Relaxed structures: Cu2BSe3

Films of Cu2BSe3 with (100) faces were cut to different thicknesses. Each has the bulk's composition, and bare surfaces. Indices refer to the conventional cell of the ordered crystal (Cmc21). The in-plane lattice was held at the bulk's, and all atoms relaxed.

Cu2BSe3 (Cmc21), relaxed in PBEsol (VASP):
{"group": "Cmc2_1", "cell": {"a": 10.952, "b": 6.421, "c": 6.043}, "sites": [["B", "4a", 0, 0.348, 0.0204], ["Cu", "8b", 0.159, 0.1597, 0.501], ["Se", "4a", 0, 0.3589, 0.6644], ["Se", "8b", 0.1534, 0.1905, 0.1167]]}

The (100) surface of Cu2BSe3 (Cmc21), 5.5 Å film, relaxed in r2SCAN (VASP):
12
Lattice="6.0822 0 0 0 6.4538 0 0 0 16.4817" pbc="T T F"
Se 0.738 1.836 6.455
Se 3.779 4.618 6.455
Cu 2.938 2.497 6.89
Cu 5.979 3.957 6.89
Se 4.094 0.917 8.241
B 0.234 0.993 8.241
Se 1.053 5.536 8.241
B 3.275 5.461 8.241
Cu 2.938 2.497 9.592
Cu 5.979 3.957 9.592
Se 0.738 1.836 10.026
Se 3.779 4.618 10.026

The (100) surface of Cu2BSe3 (Cmc21), 5.5 Å film, relaxed in PBEsol (VASP):
12
Lattice="6.0428 0 0 0 6.4214 0 0 0 16.4817" pbc="T T F"
Se 0.739 1.811 6.456
Se 3.761 4.611 6.456
Cu 2.915 2.508 6.916
Cu 5.936 3.914 6.916
Se 4.071 0.921 8.241
B 0.224 0.979 8.241
B 3.246 5.442 8.241
Se 1.05 5.5 8.241
Cu 2.915 2.508 9.566
Cu 5.936 3.914 9.566
Se 0.739 1.811 10.026
Se 3.761 4.611 10.026

The (100) surface of Cu2BSe3 (Cmc21), 11.0 Å film, relaxed in r2SCAN (VASP):
24
Lattice="6.0822 0 0 0 6.4538 0 0 0 21.9571" pbc="T T F"
Se 0.742 1.838 6.408
Se 3.783 4.616 6.408
Cu 2.918 2.534 6.916
Cu 5.96 3.919 6.916
B 0.177 0.976 8.147
B 3.218 5.478 8.147
Se 4.055 0.93 8.229
Se 1.014 5.524 8.229
Se 0.723 1.952 9.883
Se 3.764 4.501 9.883
Cu 3.066 2.231 9.997
Cu 0.024 4.223 9.997
Cu 0.024 0.996 11.96
Cu 3.066 5.458 11.96
Se 3.764 1.275 12.074
Se 0.723 5.179 12.074
Se 1.014 2.297 13.728
Se 4.055 4.157 13.728
B 3.218 2.251 13.81
B 0.177 4.202 13.81
Cu 5.96 0.693 15.041
Cu 2.918 5.761 15.041
Se 3.783 1.389 15.549
Se 0.742 5.065 15.549

The (100) surface of Cu2BSe3 (Cmc21), 11.0 Å film, relaxed in PBEsol (VASP):
24
Lattice="6.0428 0 0 0 6.4214 0 0 0 21.9571" pbc="T T F"
Se 0.741 1.83 6.45
Se 3.763 4.592 6.45
Cu 2.882 2.543 7.021
Cu 5.904 3.879 7.021
B 0.17 0.967 8.181
B 3.191 5.454 8.181
Se 4.039 0.923 8.263
Se 1.018 5.499 8.263
Se 0.721 1.937 9.913
Se 3.742 4.484 9.913
Cu 3.05 2.233 9.985
Cu 0.029 4.189 9.985
Cu 0.029 0.978 11.972
Se 3.742 1.273 12.044
Se 0.721 5.148 12.044
Cu 3.05 5.443 11.972
Se 1.018 2.288 13.695
Se 4.039 4.133 13.695
B 3.191 2.244 13.776
B 0.17 4.178 13.776
Cu 5.904 0.668 14.936
Cu 2.882 5.753 14.936
Se 3.763 1.381 15.507
Se 0.741 5.041 15.507

The (100) surface of Cu2BSe3 (Cmc21), 16.4 Å film, relaxed in r2SCAN (VASP):
36
Lattice="6.0822 0 0 0 6.4538 0 0 0 27.4325" pbc="T T F"
Se 0.738 1.846 6.368
Se 3.779 4.608 6.368
Cu 2.92 2.523 6.875
Cu 5.961 3.931 6.875
B 0.18 0.982 8.107
B 3.221 5.472 8.107
Se 4.062 0.921 8.188
Se 1.02 5.533 8.188
Se 0.728 1.965 9.845
Se 3.769 4.489 9.845
Cu 3.066 2.223 9.94
Cu 0.025 4.231 9.94
Cu 0.007 1.019 11.917
Cu 3.048 5.435 11.917
Se 3.746 1.253 12.026
Se 0.705 5.201 12.026
Se 0.984 2.301 13.716
B 3.162 2.254 13.716
B 0.121 4.2 13.716
Se 4.025 4.152 13.716
Se 3.746 1.253 15.406
Se 0.705 5.201 15.406
Cu 0.007 1.019 15.516
Cu 3.048 5.435 15.516
Cu 3.066 2.223 17.492
Cu 0.025 4.231 17.492
Se 0.728 1.965 17.587
Se 3.769 4.489 17.587
Se 4.062 0.921 19.245
Se 1.02 5.533 19.245
B 0.18 0.982 19.325
B 3.221 5.472 19.325
Cu 2.92 2.523 20.558
Cu 5.961 3.931 20.558
Se 0.738 1.846 21.065
Se 3.779 4.608 21.065

The (100) surface of Cu2BSe3 (Cmc21), 16.4 Å film, relaxed in PBEsol (VASP):
36
Lattice="6.0428 0 0 0 6.4214 0 0 0 27.4325" pbc="T T F"
Se 0.739 1.837 6.446
Se 3.76 4.585 6.446
Cu 2.883 2.534 7.022
Cu 5.904 3.887 7.022
B 0.175 0.974 8.178
B 3.196 5.447 8.178
Se 4.047 0.913 8.257
Se 1.026 5.508 8.257
Se 0.728 1.953 9.909
Se 3.75 4.468 9.909
Cu 3.052 2.221 9.966
Cu 0.031 4.2 9.966
Cu 0.006 1.007 11.956
Se 3.721 1.247 12.034
Se 0.7 5.174 12.034
Cu 3.027 5.414 11.956
B 3.132 2.249 13.716
Se 0.978 2.288 13.716
Se 4 4.134 13.716
B 0.111 4.172 13.716
Se 3.721 1.247 15.398
Se 0.7 5.174 15.398
Cu 0.006 1.007 15.477
Cu 3.027 5.414 15.477
Se 0.728 1.953 17.523
Cu 3.052 2.221 17.466
Cu 0.031 4.2 17.466
Se 3.75 4.468 17.523
Se 4.047 0.913 19.175
Se 1.026 5.508 19.175
B 0.175 0.974 19.255
B 3.196 5.447 19.255
Cu 2.883 2.534 20.411
Cu 5.904 3.887 20.411
Se 0.739 1.837 20.987
Se 3.76 4.585 20.987
